Relaxed structures: SiO2

Biaxial strain was applied to SiO2 in the (110) plane. Positive strain is tensile. The atoms and the rest of the lattice relaxed, so that the only stress is the imposed one.

SiO2 (I-42d), relaxed in optB88-vdW (VASP):
{"group": "I-42d", "cell": {"a": 4.882, "c": 7.348}, "sites": [["O", "8d", 0.1149, 0.75, 0.125], ["Si", "4a", 0, 0, 0]]}

SiO2 (I-42d), +1.5% biaxial strain in the (110) plane, relaxed in HSE06 (our DFT code):
{"group": "Fdd2", "cell": {"a": 7.072, "b": 7.201, "c": 7.437}, "sites": [["O", "16b", 0.0875, 0.1615, 0.1249], ["Si", "8a", 0, 0, 0.0002]]}

SiO2 (I-42d), +1.5% biaxial strain in the (110) plane, relaxed in PBEsol (our DFT code):
{"group": "Fdd2", "cell": {"a": 7.035, "b": 7.154, "c": 7.446}, "sites": [["O", "16b", 0.0816, 0.3326, 0.3751], ["Si", "8a", 0, 0, 0.9997]]}

SiO2 (I-42d), +1.5% biaxial strain in the (110) plane, relaxed in r2SCAN (our DFT code):
{"group": "Fdd2", "cell": {"a": 6.982, "b": 7.1, "c": 7.423}, "sites": [["O", "16b", 0.0804, 0.3314, 0.3751], ["Si", "8a", 0, 0, 0.9997]]}

SiO2 (I-42d), +1.5% biaxial strain in the (110) plane, relaxed in r2SCAN+D3(BJ) (our DFT code):
{"group": "Fdd2", "cell": {"a": 6.88, "b": 7.001, "c": 7.406}, "sites": [["O", "16b", 0.0744, 0.1744, 0.1248], ["Si", "8a", 0, 0, 0.0003]]}

SiO2 (I-42d), +3% biaxial strain in the (110) plane, relaxed in HSE06 (our DFT code):
{"group": "Fdd2", "cell": {"a": 7.058, "b": 7.308, "c": 7.547}, "sites": [["O", "16b", 0.0938, 0.3453, 0.3752], ["Si", "8a", 0, 0, 0.9996]]}

SiO2 (I-42d), +3% biaxial strain in the (110) plane, relaxed in PBEsol (our DFT code):
{"group": "Fdd2", "cell": {"a": 7.021, "b": 7.26, "c": 7.556}, "sites": [["O", "16b", 0.0869, 0.1614, 0.1248], ["Si", "8a", 0, 0, 0.0004]]}

SiO2 (I-42d), +3% biaxial strain in the (110) plane, relaxed in r2SCAN (our DFT code):
{"group": "Fdd2", "cell": {"a": 6.968, "b": 7.205, "c": 7.533}, "sites": [["O", "16b", 0.0854, 0.3372, 0.3752], ["Si", "8a", 0, 0, 0.9996]]}

SiO2 (I-42d), +3% biaxial strain in the (110) plane, relaxed in r2SCAN+D3(BJ) (our DFT code):
{"group": "Fdd2", "cell": {"a": 6.863, "b": 7.105, "c": 7.515}, "sites": [["O", "16b", 0.0786, 0.3309, 0.3753], ["Si", "8a", 0, 0, 0.9995]]}

SiO2 (I-42d), +4.5% biaxial strain in the (110) plane, relaxed in HSE06 (our DFT code):
{"group": "Fdd2", "cell": {"a": 7.04, "b": 7.414, "c": 7.657}, "sites": [["O", "16b", 0.1015, 0.3532, 0.3752], ["Si", "8a", 0, 0, 0.9996]]}

SiO2 (I-42d), +4.5% biaxial strain in the (110) plane, relaxed in PBEsol (our DFT code):
{"group": "Fdd2", "cell": {"a": 7.007, "b": 7.366, "c": 7.666}, "sites": [["O", "16b", 0.0932, 0.3454, 0.3753], ["Si", "8a", 0, 0, 0.9995]]}

SiO2 (I-42d), +4.5% biaxial strain in the (110) plane, relaxed in r2SCAN (our DFT code):
{"group": "Fdd2", "cell": {"a": 6.954, "b": 7.31, "c": 7.643}, "sites": [["O", "16b", 0.0913, 0.1564, 0.1247], ["Si", "8a", 0, 0, 0.0005]]}

SiO2 (I-42d), +4.5% biaxial strain in the (110) plane, relaxed in optB88-vdW (VASP):
{"group": "Fdd2", "cell": {"a": 6.805, "b": 7.213, "c": 7.678}, "sites": [["O", "16b", 0.0777, 0.3316, 0.3754], ["Si", "8a", 0, 0, 0.9992]]}

SiO2 (I-42d), +4.5% biaxial strain in the (110) plane, relaxed in r2SCAN+D3(BJ) (our DFT code):
{"group": "Fdd2", "cell": {"a": 6.848, "b": 7.208, "c": 7.625}, "sites": [["O", "16b", 0.0834, 0.1636, 0.1247], ["Si", "8a", 0, 0, 0.0006]]}

SiO2 (I-42d), +4.5% biaxial strain in the (110) plane, other dimensions held, relaxed in HSE06 (our DFT code):
{"group": "Fdd2", "cell": {"a": 7.095, "b": 7.414, "c": 7.657}, "sites": [["O", "16b", 0.104, 0.3553, 0.3751], ["Si", "8a", 0, 0, 0.9997]]}

SiO2 (I-42d), +4.5% biaxial strain in the (110) plane, other dimensions held, relaxed in PBEsol (our DFT code):
{"group": "Fdd2", "cell": {"a": 7.048, "b": 7.366, "c": 7.666}, "sites": [["O", "16b", 0.095, 0.3469, 0.3752], ["Si", "8a", 0, 0, 0.9996]]}

SiO2 (I-42d), +4.5% biaxial strain in the (110) plane, other dimensions held, relaxed in r2SCAN (our DFT code):
{"group": "Fdd2", "cell": {"a": 6.995, "b": 7.31, "c": 7.643}, "sites": [["O", "16b", 0.093, 0.155, 0.1248], ["Si", "8a", 0, 0, 0.0004]]}

SiO2 (I-42d), +4.5% biaxial strain in the (110) plane, other dimensions held, relaxed in r2SCAN+D3(BJ) (our DFT code):
{"group": "Fdd2", "cell": {"a": 6.898, "b": 7.208, "c": 7.625}, "sites": [["O", "16b", 0.0853, 0.1622, 0.1247], ["Si", "8a", 0, 0, 0.0005]]}
